Relaxed structures: Ca2AuGa

Films of Ca2AuGa with (010) faces were cut to different thicknesses. Each has the bulk's composition, and bare surfaces. Indices refer to the conventional cell of the ordered crystal (Amm2). The in-plane lattice was held at the bulk's, and all atoms relaxed.

Ca2AuGa (Amm2), relaxed in r2SCAN+SOC:
{"group": "Amm2", "cell": {"a": 4.478, "b": 4.167, "c": 10.979}, "sites": [["Au", "2a", 0, 0, 0.7101], ["Ca", "2a", 0, 0, 0.001], ["Ca", "2b", 0.5, 0, 0.2901], ["Ga", "2b", 0.5, 0, 0.5813]]}

The (010) surface of Ca2AuGa (Amm2), 4.1 Å film, relaxed in r2SCAN:
8
Lattice="10.9521 0 0 0 4.514 0 0 0 15.048" pbc="T T F"
Ca 9.095 2.257 5.982
Ca 4.873 0 6.408
Ga 1.142 2.257 7.248
Au 7.698 0 7.358
Au 2.222 0 7.69
Ga 6.618 2.257 7.8
Ca 10.349 0 8.64
Ca 3.619 2.257 9.066

The (010) surface of Ca2AuGa (Amm2), 4.1 Å film, relaxed in PBEsol:
8
Lattice="10.929 0 0 0 4.4712 0 0 0 15.048" pbc="T T F"
Ca 9.087 2.236 5.986
Ca 4.852 0 6.436
Ga 1.133 2.236 7.249
Au 7.687 0 7.324
Au 2.223 0 7.724
Ga 6.597 2.236 7.799
Ca 10.317 0 8.612
Ca 3.623 2.236 9.062

The (010) surface of Ca2AuGa (Amm2), 4.1 Å film, relaxed in r2SCAN+SOC:
8
Lattice="10.9792 0 0 0 4.4782 0 0 0 15.048" pbc="T T F"
Ca 9.108 2.239 5.957
Ca 4.88 0 6.439
Ga 1.154 2.239 7.234
Au 7.722 0 7.334
Au 2.233 0 7.714
Ga 6.644 2.239 7.814
Ca 10.37 0 8.609
Ca 3.618 2.239 9.091

The (010) surface of Ca2AuGa (Amm2), 6.1 Å film, relaxed in r2SCAN:
12
Lattice="10.9521 0 0 0 4.514 0 0 0 17.096" pbc="T T F"
Ga 1.007 2.257 6.462
Au 2.257 0 6.603
Ca 5.354 0 6.599
Ca 8.725 2.257 6.68
Ca 0.032 0 8.548
Au 7.812 0 8.548
Ca 3.2 2.257 8.548
Ga 6.263 2.257 8.548
Ca 8.725 2.257 10.416
Au 2.257 0 10.493
Ca 5.354 0 10.497
Ga 1.007 2.257 10.634

The (010) surface of Ca2AuGa (Amm2), 6.1 Å film, relaxed in PBEsol:
12
Lattice="10.929 0 0 0 4.4712 0 0 0 17.096" pbc="T T F"
Ga 0.993 2.236 6.503
Ca 5.34 0 6.621
Au 2.269 0 6.654
Ca 8.703 2.236 6.698
Ca 0.015 0 8.548
Au 7.789 0 8.548
Ca 3.214 2.236 8.548
Ga 6.257 2.236 8.548
Au 2.269 0 10.442
Ca 8.703 2.236 10.398
Ca 5.34 0 10.475
Ga 0.993 2.236 10.593

The (010) surface of Ca2AuGa (Amm2), 6.1 Å film, relaxed in r2SCAN+SOC:
12
Lattice="10.9792 0 0 0 4.4782 0 0 0 17.096" pbc="T T F"
Ga 1.021 2.239 6.445
Au 2.262 0 6.602
Ca 5.358 0 6.588
Ca 8.744 2.239 6.685
Ca 0.04 0 8.548
Au 7.828 0 8.548
Ca 3.203 2.239 8.548
Ga 6.281 2.239 8.548
Ca 8.744 2.239 10.411
Au 2.262 0 10.494
Ca 5.358 0 10.508
Ga 1.021 2.239 10.651

The (010) surface of Ca2AuGa (Amm2), 8.2 Å film, relaxed in r2SCAN+SOC:
16
Lattice="10.9792 0 0 0 4.4782 0 0 0 19.144" pbc="T T F"
Ga 1.122 2.239 6.42
Ca 5.182 0 6.483
Ca 8.879 2.239 6.534
Au 2.221 0 6.68
Au 7.833 0 8.231
Ga 6.302 2.239 8.259
Ca 0.079 0 8.67
Ca 3.13 2.239 8.767
Ca 8.62 2.239 10.377
Ca 5.569 0 10.474
Au 2.344 0 10.913
Ga 0.812 2.239 10.885
Au 7.711 0 12.464
Ca 3.389 2.239 12.61
Ca 10.672 0 12.662
Ga 6.612 2.239 12.724
